Computed properties of RuPdNi2 (P4/mmm)

RuPdNi2 was derived from FePtNi2 (P4/mmm) by replacing Fe by Mn, then replacing Pt by Pd, then replacing Mn by Ru.

How was it computed?
r2SCAN: meta-GGA DFT (our DFT code), gave the structure
HSE06: hybrid DFT (our DFT code), relaxed for itself
PBEsol: plane-wave DFT (our DFT code), relaxed for itself

Computing times, on virtual CPUs of a shared AMD EPYC server
Method | k-points | One run
r2SCAN (our DFT code) | 10×10×10 | 34 s on 1 CPU
r2SCAN (VASP) | 10×10×10 | not given
PBEsol (our DFT code) | 10×10×10 | 48 s on 1 CPU
r2SCAN-L (VASP) | 10×10×10 | not given
r2SCAN+rVV10 (our DFT code) | 10×10×10 | 23 s on 1 CPU
HISS (our DFT code) | 8×8×8 | 57 s on 2 CPUs
HSE06 (our DFT code) | 8×8×8 | 52 s on 2 CPUs
RPA@PBEsol (VASP) | n/a | not given
PBEsol+DMFT (w2dynamics) | 18×18×18 | not given
One run is the wall time to compute the 4-atom cell from scratch, at fixed geometry with those k-points, plus any analysis of its bands, orbitals and charges, which differs between methods. The RPA's time for a cell covers about twenty starts of its program, on the primitive cell and several k-meshes, which count as one run. DMFT's k-points and times are for primitive cells, which can have fewer atoms, and one run covers its bands and all the iterations of its loop.

The properties listed below are for a state with no moment on Ni. HSE06 tends to make a metal's bands too wide and its moments too large, so a GGA is often nearer to measurement. The density of states is a broadened average over interpolated bands, and can be 20% or more from the value at the Fermi level itself. A review of the runs doubts the volume per atom, density of states, formation energy, bulk modulus and shear modulus from r2SCAN (our DFT code), r2SCAN-L (VASP), r2SCAN+rVV10 (our DFT code), HISS (our DFT code) and HSE06 (our DFT code), as a missing or small moment may come from starting with too little spin, or none.

What does the calculation predict?
Property | Method and value
Formation energy (eV/atom) | r2SCAN gives 0.252, HSE06 gives 0.364, PBEsol gives 0.204
Volume per atom (Å³) | r2SCAN gives 12.37, HSE06 gives 12.30, PBEsol gives 12.21
Bulk modulus (GPa) | HSE06 gives 233, PBEsol gives 250
Density of states at E_F (states/eV per atom) | r2SCAN gives 1.64, HSE06 gives 0.91, PBEsol gives 1.72
Shear modulus (GPa) | HSE06 gives 92, PBEsol gives 101

It has no band gap in r2SCAN, and the states at the Fermi level are mainly Ni d and Ru d. It has none in HISS or HSE06 either. r2SCAN in the program GPAW has no result, as it didn't converge within the allowed steps. Dynamical mean-field theory (PBEsol+DMFT in w2dynamics; U = 8.5 eV and J = 0.93 eV on Ni d; U = 5.1 eV and J = 0.7 eV on Pd d; U = 4.7 eV and J = 0.62 eV on Ru d) describes the paramagnet at 600 K. Such results depend on U and J. The paramagnet is a Fermi liquid. It has a mass enhancement of 1.7 and no large unscreened d moment.

What is known of its stability?
At 0 K, r2SCAN finds no imaginary vibration at the zone centre, though the machine-learned potential PET-OMat-S finds it unstable, with imaginary vibration in a supercell of 32 atoms (down to 37i cm⁻¹). In r2SCAN it is unstable against its elements. The RPA's numerical error is about 5 meV per atom in a crystal with a clear gap and 15 in one without (40 in a magnetic metal), or at times three times that, so it doesn't resolve smaller differences. Its formation energies count from magnetic elements whose own energies can be 0.1 to 0.2 eV per atom off. In RPA@PBEsol (VASP), at the r2SCAN geometry and so with some strain energy, this crystal's formation energy from the elements is 0.206 eV/atom.

Where are the atoms?
The crystal is tetragonal (P4/mmm). Its primitive cell in extended XYZ format, in Å:
4
Lattice="3.765 0 0 0 3.765 0 0 0 3.4902" pbc="T T T"
Ru 0 0 0
Ni 0 1.882 1.745
Ni 1.882 0 1.745
Pd 1.882 1.882 0